Relaxed structures: CsO3Br

In CsO3Br, every Cs atom was replaced by K or Rb. Each began in the structure of CsO3Br, and the atoms and the lattice relaxed within its symmetry.

CsO3Br (R3m), relaxed in PBEsol (Quantum ESPRESSO):
{"group": "R3m", "cell": {"a": 6.427, "c": 8.241}, "sites": [["Br", "3a", 0, 0, 0.4695], ["Cs", "3a", 0, 0, 0.0018], ["O", "9b", 0.0565, 0.5282, 0.0526]]}

CsO3Br (R3m), relaxed in PBE (VASP):
{"group": "R3m", "cell": {"a": 6.61, "c": 8.709}, "sites": [["Br", "3a", 0, 0, 0.4668], ["Cs", "3a", 0, 0, 0.9957], ["O", "9b", 0.0629, 0.5315, 0.0555]]}

RbO3Br (R3m), relaxed in PBE (VASP):
{"group": "R3m", "cell": {"a": 6.284, "c": 8.646}, "sites": [["Br", "3a", 0, 0, 0.47], ["O", "9b", 0.0492, 0.5246, 0.0576], ["Rb", "3a", 0, 0, 0.9864]]}

RbO3Br (R3m), held on the lattice of CsO3Br, relaxed in PBEsol (Quantum ESPRESSO):
{"group": "R3m", "cell": {"a": 6.427, "c": 8.239}, "sites": [["Br", "3a", 0, 0, 0.472], ["O", "9b", 0.0559, 0.528, 0.0555], ["Rb", "3a", 0, 0, 0.9905]]}

RbO3Br (R3m), held on the lattice of CsO3Br, relaxed in PBE (VASP):
{"group": "R3m", "cell": {"a": 6.611, "c": 8.705}, "sites": [["Br", "3a", 0, 0, 0.4706], ["O", "9b", 0.0623, 0.5311, 0.0598], ["Rb", "3a", 0, 0, 0.979]]}

RbO3Br (R3m), held on the lattice of CsO3Br, relaxed in r2SCAN (VASP):
{"group": "R3m", "cell": {"a": 6.508, "c": 8.206}, "sites": [["Br", "3a", 0, 0, 0.4712], ["O", "9b", 0.0624, 0.5312, 0.0543], ["Rb", "3a", 0, 0, 0.9948]]}
